Relaxed structures: V2NbTa2C5

Films of V2NbTa2C5 with (001) faces were cut to different thicknesses. Each has the bulk's composition, and bare surfaces. Indices refer to the conventional cell of the ordered crystal (Immm). The in-plane lattice was held at the bulk's, and all atoms relaxed.

V2NbTa2C5 (Immm), relaxed in PBEsol (GPAW):
{"group": "Immm", "cell": {"a": 3.07, "b": 4.348, "c": 15.313}, "sites": [["C", "2d", 0, 0.5, 0], ["C", "4j", 0, 0.5, 0.1961], ["C", "4j", 0, 0.5, 0.3999], ["Nb", "2a", 0, 0, 0], ["Ta", "4i", 0, 0, 0.199], ["V", "4i", 0, 0, 0.4031]]}

The (001) surface of V2NbTa2C5 (Immm), 7.7 Å film, relaxed in PBEsol (GPAW):
10
Lattice="4.3481 0 0 0 3.0696 0 0 0 19.0934" pbc="T T F"
C 0 1.535 6.485
Ta 2.174 1.535 6.642
V 0 0 8.028
C 2.174 0 7.995
C 0 1.535 9.547
Nb 2.174 1.535 9.547
V 0 0 11.065
C 2.174 0 11.099
Ta 2.174 1.535 12.452
C 0 1.535 12.608

The (001) surface of V2NbTa2C5 (Immm), 15.3 Å film, relaxed in PBEsol (GPAW):
20
Lattice="4.3481 0 0 0 3.0696 0 0 0 26.7499" pbc="T T F"
C 0 1.535 6.506
Ta 2.174 1.535 6.632
V 0 0 8.015
C 2.174 0 7.991
C 0 1.535 9.55
Nb 2.174 1.535 9.56
V 0 0 11.026
C 2.174 0 11.08
C 0 1.535 12.551
Ta 2.174 1.535 12.6
Ta 0 0 14.15
C 2.174 0 14.199
C 0 1.535 15.67
V 2.174 1.535 15.724
Nb 0 0 17.19
C 2.174 0 17.2
V 2.174 1.535 18.735
C 0 1.535 18.759
Ta 0 0 20.118
C 2.174 0 20.244

The (001) surface of V2NbTa2C5 (Immm), 23.0 Å film, relaxed in PBEsol (GPAW):
30
Lattice="4.3481 0 0 0 3.0696 0 0 0 34.4065" pbc="T T F"
C 0 1.535 6.501
Ta 2.174 1.535 6.628
V 0 0 8.012
C 2.174 0 7.989
C 0 1.535 9.548
Nb 2.174 1.535 9.554
V 0 0 11.028
C 2.174 0 11.079
C 0 1.535 12.548
Ta 2.174 1.535 12.597
Ta 0 0 14.155
C 2.174 0 14.198
C 0 1.535 15.67
V 2.174 1.535 15.719
Nb 0 0 17.203
C 2.174 0 17.203
C 0 1.535 18.736
V 2.174 1.535 18.688
C 2.174 0 20.208
Ta 0 0 20.251
Ta 2.174 1.535 21.809
C 0 1.535 21.859
C 2.174 0 23.328
V 0 0 23.378
C 0 1.535 24.858
Nb 2.174 1.535 24.852
V 0 0 26.395
C 2.174 0 26.418
Ta 2.174 1.535 27.778
C 0 1.535 27.906
